Relaxed structures: Tl2As2SnS6

One point defect at a time was put into Tl2As2SnS6: S vacancy; Tl vacancy; S-on-Tl antisite. The perfect cell has 33 atoms. Its lattice was held, and the atoms relaxed.

A neutral S vacancy in Tl2As2SnS6 (P-3), 33-atom cell, relaxed in PBE (VASP):
32
Lattice="6.7655 0 7.496 -3.3828 5.8591 7.496 -3.3828 -5.8591 7.496" pbc="T T T"
S 0.198 -1.989 5.76
S -1.811 0.986 5.811
S 1.748 1.02 5.814
Sn 0.028 0.014 7.487
Sn -3.236 5.828 7.665
As -3.382 -1.896 8.024
As 3.401 -1.943 8.07
As 0.099 3.896 8.083
S -3.793 -3.847 9.133
S -1.544 -1.203 9.179
S 5.22 -1.223 9.238
S 1.806 -0.842 9.238
S -0.173 1.973 9.246
S -1.404 5.201 9.228
Tl 3.161 1.96 10.003
Tl 0.152 -3.633 10.304
Tl -3.31 1.815 10.311
Tl -3.554 -2.252 12.2
Tl 3.53 -1.612 12.193
Tl -0.146 3.901 12.231
S 1.52 1.223 13.202
S -2.008 0.629 13.291
S -5.404 1.317 13.338
S 3.427 4.054 13.317
S 0.497 -2.147 13.44
As 0.244 -4.16 14.376
As -3.477 1.94 14.421
As 3.254 2.041 14.404
Sn -0.003 -0.046 14.936
S -0.274 1.939 16.616
S -1.515 -1.197 16.734
S 1.888 -0.672 16.683

A neutral Tl vacancy in Tl2As2SnS6 (P-3), 33-atom cell, spin-polarized, relaxed in PBE (VASP):
{"group": "R3", "cell": {"a": 11.718, "c": 22.488}, "sites": [["As", "3a", 0, 0, 0.3102], ["As", "3a", 0, 0, 0.6447], ["As", "3a", 0, 0, 0.9866], ["As", "9b", 0.0024, 0.3343, 0.0208], ["S", "9b", 0.0275, 0.8467, 0.2589], ["S", "9b", 0.0495, 0.8652, 0.9317], ["S", "9b", 0.052, 0.8627, 0.5941], ["S", "9b", 0.187, 0.3792, 0.4055], ["S", "9b", 0.188, 0.3803, 0.0736], ["S", "9b", 0.188, 0.3882, 0.7375], ["Sn", "9b", 0.0028, 0.6692, 0.6672], ["Tl", "3a", 0, 0, 0.4635], ["Tl", "3a", 0, 0, 0.7985], ["Tl", "9b", 0.0309, 0.3622, 0.8674]]}

A neutral S-on-Tl antisite in Tl2As2SnS6 (P-3), 33-atom cell, spin-polarized, relaxed in PBE (VASP):
33
Lattice="6.7655 0 7.496 -3.3828 5.8591 7.496 -3.3828 -5.8591 7.496" pbc="T T T"
S 0.477 -1.986 5.825
S -1.955 0.495 5.812
S 1.555 1.377 5.794
Sn 0.078 0.012 7.431
Sn -3.368 -5.686 7.579
As 3.423 -1.95 7.947
As 0.104 3.929 7.867
As -3.34 -1.916 8.011
S 5.367 -1.443 9.049
S -0.468 2.017 8.976
S -1.336 5.284 9.009
S -1.499 -1.184 9.149
S 1.981 -0.603 9.111
S -3.664 -3.822 9.266
Tl 3.524 1.927 10.349
Tl -0.184 -3.682 10.413
Tl -3.304 1.636 10.511
Tl 3.358 -2.032 12.019
Tl -0.057 4.023 12.023
S -4.467 -2.073 12.762
S 1.548 -5.202 13.33
S 0.485 -1.972 13.327
S 1.494 1.367 13.293
S 3.805 3.84 13.339
S -1.981 0.546 13.389
S -5.268 1.468 13.412
As 0.029 -3.9 14.458
As 3.365 1.699 14.512
As -3.332 1.972 14.529
Sn -0.004 0.02 14.956
S -1.412 -1.411 16.598
S 1.902 -0.628 16.613
S -0.432 2.001 16.598
